Relaxed structures: TaRh2Al

In TaRh2Al, every Rh atom was replaced by Co, Ni, Cu or Pt. Each began in the structure of TaRh2Al, and the atoms and the lattice relaxed within its symmetry.

TaRh2Al (P4/mmm), relaxed in AM05 (VASP):
{"group": "P4/mmm", "cell": {"a": 2.871, "c": 6.891}, "sites": [["Al", "1d", 0.5, 0.5, 0.5], ["Rh", "2g", 0, 0, 0.2725], ["Ta", "1c", 0.5, 0.5, 0]]}

TaRh2Al (P4/mmm), relaxed in vdW-DF3-opt1 (Quantum ESPRESSO):
{"group": "P4/mmm", "cell": {"a": 2.881, "c": 6.923}, "sites": [["Al", "1d", 0.5, 0.5, 0.5], ["Rh", "2g", 0, 0, 0.2729], ["Ta", "1c", 0.5, 0.5, 0]]}

TaRh2Al (P4/mmm), relaxed in r2SCAN+rVV10 (our DFT code):
{"group": "P4/mmm", "cell": {"a": 2.878, "c": 6.903}, "sites": [["Al", "1d", 0.5, 0.5, 0.5], ["Rh", "2g", 0, 0, 0.2739], ["Ta", "1c", 0.5, 0.5, 0]]}

TaRh2Al (P4/mmm), relaxed in HISS (our DFT code):
{"group": "P4/mmm", "cell": {"a": 2.864, "c": 6.892}, "sites": [["Al", "1d", 0.5, 0.5, 0.5], ["Rh", "2g", 0, 0, 0.2769], ["Ta", "1c", 0.5, 0.5, 0]]}

TaCo2Al (P4/mmm), relaxed in r2SCAN+rVV10 (our DFT code):
{"group": "P4/mmm", "cell": {"a": 2.773, "c": 6.489}, "sites": [["Al", "1d", 0.5, 0.5, 0.5], ["Co", "2g", 0, 0, 0.2744], ["Ta", "1c", 0.5, 0.5, 0]]}

TaCo2Al (P4/mmm), relaxed in HSE06 (our DFT code):
{"group": "P4/mmm", "cell": {"a": 2.769, "c": 6.489}, "sites": [["Al", "1d", 0.5, 0.5, 0.5], ["Co", "2g", 0, 0, 0.2767], ["Ta", "1c", 0.5, 0.5, 0]]}

TaNi2Al (P4/mmm), relaxed in r2SCAN (our DFT code):
{"group": "P4/mmm", "cell": {"a": 2.801, "c": 6.552}, "sites": [["Al", "1d", 0.5, 0.5, 0.5], ["Ni", "2g", 0, 0, 0.2792], ["Ta", "1c", 0.5, 0.5, 0]]}

TaNi2Al (P4/mmm), relaxed in PBEsol (our DFT code):
{"group": "P4/mmm", "cell": {"a": 2.794, "c": 6.534}, "sites": [["Al", "1d", 0.5, 0.5, 0.5], ["Ni", "2g", 0, 0, 0.2775], ["Ta", "1c", 0.5, 0.5, 0]]}

TaNi2Al (P4/mmm), relaxed in AM05 (VASP):
{"group": "P4/mmm", "cell": {"a": 2.795, "c": 6.517}, "sites": [["Al", "1d", 0.5, 0.5, 0.5], ["Ni", "2g", 0, 0, 0.2769], ["Ta", "1c", 0.5, 0.5, 0]]}

TaNi2Al (P4/mmm), relaxed in r2SCAN+rVV10 (our DFT code):
{"group": "P4/mmm", "cell": {"a": 2.792, "c": 6.541}, "sites": [["Al", "1d", 0.5, 0.5, 0.5], ["Ni", "2g", 0, 0, 0.2792], ["Ta", "1c", 0.5, 0.5, 0]]}

TaNi2Al (P4/mmm), relaxed in HSE06 (our DFT code):
{"group": "P4/mmm", "cell": {"a": 2.786, "c": 6.608}, "sites": [["Al", "1d", 0.5, 0.5, 0.5], ["Ni", "2g", 0, 0, 0.2807], ["Ta", "1c", 0.5, 0.5, 0]]}

TaCu2Al (P4/mmm), relaxed in AM05 (VASP):
{"group": "P4/mmm", "cell": {"a": 2.855, "c": 6.68}, "sites": [["Al", "1d", 0.5, 0.5, 0.5], ["Cu", "2g", 0, 0, 0.275], ["Ta", "1c", 0.5, 0.5, 0]]}

TaCu2Al (P4/mmm), relaxed in r2SCAN+rVV10 (our DFT code):
{"group": "P4/mmm", "cell": {"a": 2.861, "c": 6.658}, "sites": [["Al", "1d", 0.5, 0.5, 0.5], ["Cu", "2g", 0, 0, 0.2768], ["Ta", "1c", 0.5, 0.5, 0]]}

TaPt2Al (P4/mmm), relaxed in r2SCAN (our DFT code):
{"group": "P4/mmm", "cell": {"a": 2.881, "c": 7.334}, "sites": [["Al", "1d", 0.5, 0.5, 0.5], ["Pt", "2g", 0, 0, 0.2739], ["Ta", "1c", 0.5, 0.5, 0]]}

TaPt2Al (P4/mmm), relaxed in PBEsol (our DFT code):
{"group": "P4/mmm", "cell": {"a": 2.858, "c": 7.374}, "sites": [["Al", "1d", 0.5, 0.5, 0.5], ["Pt", "2g", 0, 0, 0.2712], ["Ta", "1c", 0.5, 0.5, 0]]}

TaPt2Al (P4/mmm), relaxed in AM05 (VASP):
{"group": "P4/mmm", "cell": {"a": 2.848, "c": 7.382}, "sites": [["Al", "1d", 0.5, 0.5, 0.5], ["Pt", "2g", 0, 0, 0.2706], ["Ta", "1c", 0.5, 0.5, 0]]}

TaPt2Al (P4/mmm), relaxed in vdW-DF3-opt1 (Quantum ESPRESSO):
{"group": "P4/mmm", "cell": {"a": 2.872, "c": 7.355}, "sites": [["Al", "1d", 0.5, 0.5, 0.5], ["Pt", "2g", 0, 0, 0.2722], ["Ta", "1c", 0.5, 0.5, 0]]}

TaPt2Al (P4/mmm), relaxed in r2SCAN+rVV10 (our DFT code):
{"group": "P4/mmm", "cell": {"a": 2.87, "c": 7.324}, "sites": [["Al", "1d", 0.5, 0.5, 0.5], ["Pt", "2g", 0, 0, 0.2736], ["Ta", "1c", 0.5, 0.5, 0]]}

TaPt2Al (P4/mmm), relaxed in HISS (our DFT code):
{"group": "P4/mmm", "cell": {"a": 2.891, "c": 7.191}, "sites": [["Al", "1d", 0.5, 0.5, 0.5], ["Pt", "2g", 0, 0, 0.2782], ["Ta", "1c", 0.5, 0.5, 0]]}

TaPt2Al (P4/mmm), relaxed in HSE06 (our DFT code):
{"group": "P4/mmm", "cell": {"a": 2.899, "c": 7.211}, "sites": [["Al", "1d", 0.5, 0.5, 0.5], ["Pt", "2g", 0, 0, 0.2769], ["Ta", "1c", 0.5, 0.5, 0]]}

TaCu2Al (P4/mmm), held on the lattice of TaRh2Al, relaxed in r2SCAN (our DFT code):
{"group": "P4/mmm", "cell": {"a": 2.885, "c": 6.92}, "sites": [["Al", "1d", 0.5, 0.5, 0.5], ["Cu", "2g", 0, 0, 0.274], ["Ta", "1c", 0.5, 0.5, 0]]}

TaCu2Al (P4/mmm), held on the lattice of TaRh2Al, relaxed in PBEsol (our DFT code):
{"group": "P4/mmm", "cell": {"a": 2.874, "c": 6.902}, "sites": [["Al", "1d", 0.5, 0.5, 0.5], ["Cu", "2g", 0, 0, 0.2726], ["Ta", "1c", 0.5, 0.5, 0]]}

TaCu2Al (P4/mmm), held on the lattice of TaRh2Al, relaxed in AM05 (VASP):
{"group": "P4/mmm", "cell": {"a": 2.871, "c": 6.891}, "sites": [["Al", "1d", 0.5, 0.5, 0.5], ["Cu", "2g", 0, 0, 0.2725], ["Ta", "1c", 0.5, 0.5, 0]]}

TaCu2Al (P4/mmm), held on the lattice of TaRh2Al, relaxed in r2SCAN+rVV10 (our DFT code):
{"group": "P4/mmm", "cell": {"a": 2.878, "c": 6.903}, "sites": [["Al", "1d", 0.5, 0.5, 0.5], ["Cu", "2g", 0, 0, 0.274], ["Ta", "1c", 0.5, 0.5, 0]]}

TaCu2Al (P4/mmm), held on the lattice of TaRh2Al, relaxed in HSE06 (our DFT code):
{"group": "P4/mmm", "cell": {"a": 2.872, "c": 6.917}, "sites": [["Al", "1d", 0.5, 0.5, 0.5], ["Cu", "2g", 0, 0, 0.2734], ["Ta", "1c", 0.5, 0.5, 0]]}
